Relaxed structures: TaNbMoP3

A uniaxial stress strained TaNbMoP3 along [100]. Positive strain is tensile. Indices refer to the conventional cell of the ordered crystal (Amm2). The atoms and the rest of the lattice relaxed, so that the only stress is the imposed one.

TaNbMoP3 (Amm2), relaxed in r2SCAN (VASP):
{"group": "Amm2", "cell": {"a": 6.53, "b": 3.293, "c": 17.17}, "sites": [["Mo", "2b", 0.5, 0, 0.0007], ["Mo", "2b", 0.5, 0, 0.6662], ["Nb", "2a", 0, 0, 0.0014], ["Nb", "2a", 0, 0, 0.6652], ["P", "4c", 0.2522, 0, 0.8903], ["P", "4c", 0.2548, 0, 0.221], ["P", "4c", 0.2581, 0, 0.5555], ["Ta", "2a", 0, 0, 0.3334], ["Ta", "2b", 0.5, 0, 0.333]]}

TaNbMoP3 (Amm2), relaxed in PBEsol (VASP):
{"group": "Amm2", "cell": {"a": 6.526, "b": 3.258, "c": 16.984}, "sites": [["Mo", "2b", 0.5, 0, 0.334], ["Mo", "2b", 0.5, 0, 0.9993], ["Nb", "2a", 0, 0, 0.3348], ["Nb", "2a", 0, 0, 0.9986], ["P", "4c", 0.2521, 0, 0.1095], ["P", "4c", 0.2546, 0, 0.7792], ["P", "4c", 0.2576, 0, 0.4445], ["Ta", "2a", 0, 0, 0.6667], ["Ta", "2b", 0.5, 0, 0.6669]]}

TaNbMoP3 (Amm2), -2% uniaxial strain along [100], relaxed in r2SCAN (VASP):
{"group": "Amm2", "cell": {"a": 6.4, "b": 3.317, "c": 17.3}, "sites": [["Mo", "2b", 0.5, 0, 0.3336], ["Mo", "2b", 0.5, 0, 0.9996], ["Nb", "2a", 0, 0, 0.3349], ["Nb", "2a", 0, 0, 0.9986], ["P", "4c", 0.2519, 0, 0.1096], ["P", "4c", 0.2544, 0, 0.7791], ["P", "4c", 0.2583, 0, 0.4445], ["Ta", "2a", 0, 0, 0.6667], ["Ta", "2b", 0.5, 0, 0.667]]}

TaNbMoP3 (Amm2), -2% uniaxial strain along [100], relaxed in PBEsol (VASP):
{"group": "Amm2", "cell": {"a": 6.396, "b": 3.283, "c": 17.124}, "sites": [["Mo", "2b", 0.5, 0, 0.0005], ["Mo", "2b", 0.5, 0, 0.6662], ["Nb", "2a", 0, 0, 0.0015], ["Nb", "2a", 0, 0, 0.6651], ["P", "4c", 0.2518, 0, 0.8906], ["P", "4c", 0.2543, 0, 0.2208], ["P", "4c", 0.2578, 0, 0.5555], ["Ta", "2a", 0, 0, 0.3333], ["Ta", "2b", 0.5, 0, 0.333]]}

TaNbMoP3 (Amm2), -1% uniaxial strain along [100], relaxed in r2SCAN (VASP):
{"group": "Amm2", "cell": {"a": 6.465, "b": 3.305, "c": 17.235}, "sites": [["Mo", "2b", 0.5, 0, 0.0005], ["Mo", "2b", 0.5, 0, 0.6663], ["Nb", "2a", 0, 0, 0.0014], ["Nb", "2a", 0, 0, 0.6652], ["P", "4c", 0.2521, 0, 0.8903], ["P", "4c", 0.2546, 0, 0.221], ["P", "4c", 0.2582, 0, 0.5555], ["Ta", "2a", 0, 0, 0.3334], ["Ta", "2b", 0.5, 0, 0.333]]}

TaNbMoP3 (Amm2), -1% uniaxial strain along [100], relaxed in PBEsol (VASP):
{"group": "Amm2", "cell": {"a": 6.461, "b": 3.27, "c": 17.054}, "sites": [["Mo", "2b", 0.5, 0, 0.0006], ["Mo", "2b", 0.5, 0, 0.6661], ["Nb", "2a", 0, 0, 0.0014], ["Nb", "2a", 0, 0, 0.6652], ["P", "4c", 0.2519, 0, 0.8906], ["P", "4c", 0.2544, 0, 0.2208], ["P", "4c", 0.2577, 0, 0.5555], ["Ta", "2a", 0, 0, 0.3333], ["Ta", "2b", 0.5, 0, 0.3331]]}

TaNbMoP3 (Amm2), +1% uniaxial strain along [100], relaxed in r2SCAN (VASP):
{"group": "Amm2", "cell": {"a": 6.596, "b": 3.281, "c": 17.103}, "sites": [["Mo", "2b", 0.5, 0, 0.3339], ["Mo", "2b", 0.5, 0, 0.9992], ["Nb", "2a", 0, 0, 0.3347], ["Nb", "2a", 0, 0, 0.9986], ["P", "4c", 0.2524, 0, 0.1098], ["P", "4c", 0.2549, 0, 0.779], ["P", "4c", 0.258, 0, 0.4445], ["Ta", "2a", 0, 0, 0.6666], ["Ta", "2b", 0.5, 0, 0.667]]}

TaNbMoP3 (Amm2), +1% uniaxial strain along [100], relaxed in PBEsol (VASP):
{"group": "Amm2", "cell": {"a": 6.592, "b": 3.246, "c": 16.915}, "sites": [["Mo", "2b", 0.5, 0, 0.0008], ["Mo", "2b", 0.5, 0, 0.666], ["Nb", "2a", 0, 0, 0.0014], ["Nb", "2a", 0, 0, 0.6653], ["P", "4c", 0.2523, 0, 0.8904], ["P", "4c", 0.2548, 0, 0.2208], ["P", "4c", 0.2575, 0, 0.5554], ["Ta", "2a", 0, 0, 0.3333], ["Ta", "2b", 0.5, 0, 0.3331]]}

TaNbMoP3 (Amm2), +2% uniaxial strain along [100], relaxed in r2SCAN (VASP):
{"group": "Amm2", "cell": {"a": 6.661, "b": 3.27, "c": 17.04}, "sites": [["Mo", "2b", 0.5, 0, 0.0009], ["Mo", "2b", 0.5, 0, 0.666], ["Nb", "2a", 0, 0, 0.0014], ["Nb", "2a", 0, 0, 0.6654], ["P", "4c", 0.2525, 0, 0.8902], ["P", "4c", 0.2551, 0, 0.221], ["P", "4c", 0.258, 0, 0.5555], ["Ta", "2a", 0, 0, 0.3334], ["Ta", "2b", 0.5, 0, 0.333]]}

TaNbMoP3 (Amm2), +2% uniaxial strain along [100], relaxed in PBEsol (VASP):
{"group": "Amm2", "cell": {"a": 6.657, "b": 3.235, "c": 16.849}, "sites": [["Mo", "2b", 0.5, 0, 0.0009], ["Mo", "2b", 0.5, 0, 0.6659], ["Nb", "2a", 0, 0, 0.0014], ["Nb", "2a", 0, 0, 0.6654], ["P", "4c", 0.2524, 0, 0.8904], ["P", "4c", 0.2549, 0, 0.2209], ["P", "4c", 0.2575, 0, 0.5554], ["Ta", "2a", 0, 0, "1/3"], ["Ta", "2b", 0.5, 0, 0.3331]]}

TaNbMoP3 (Amm2), +2% uniaxial strain along [100], other dimensions held, relaxed in r2SCAN (VASP):
{"group": "Amm2", "cell": {"a": 6.661, "b": 3.293, "c": 17.169}, "sites": [["Mo", "2b", 0.5, 0, 0.3339], ["Mo", "2b", 0.5, 0, 0.9991], ["Nb", "2a", 0, 0, 0.3347], ["Nb", "2a", 0, 0, 0.9987], ["P", "4c", 0.2525, 0, 0.1098], ["P", "4c", 0.2551, 0, 0.779], ["P", "4c", 0.2582, 0, 0.4445], ["Ta", "2a", 0, 0, 0.6666], ["Ta", "2b", 0.5, 0, 0.6671]]}

TaNbMoP3 (Amm2), +2% uniaxial strain along [100], other dimensions held, relaxed in PBEsol (VASP):
{"group": "Amm2", "cell": {"a": 6.657, "b": 3.258, "c": 16.983}, "sites": [["Mo", "2b", 0.5, 0, 0.3341], ["Mo", "2b", 0.5, 0, 0.9991], ["Nb", "2a", 0, 0, 0.3347], ["Nb", "2a", 0, 0, 0.9986], ["P", "4c", 0.2524, 0, 0.1096], ["P", "4c", 0.2549, 0, 0.7791], ["P", "4c", 0.2577, 0, 0.4446], ["Ta", "2a", 0, 0, 0.6667], ["Ta", "2b", 0.5, 0, 0.6669]]}
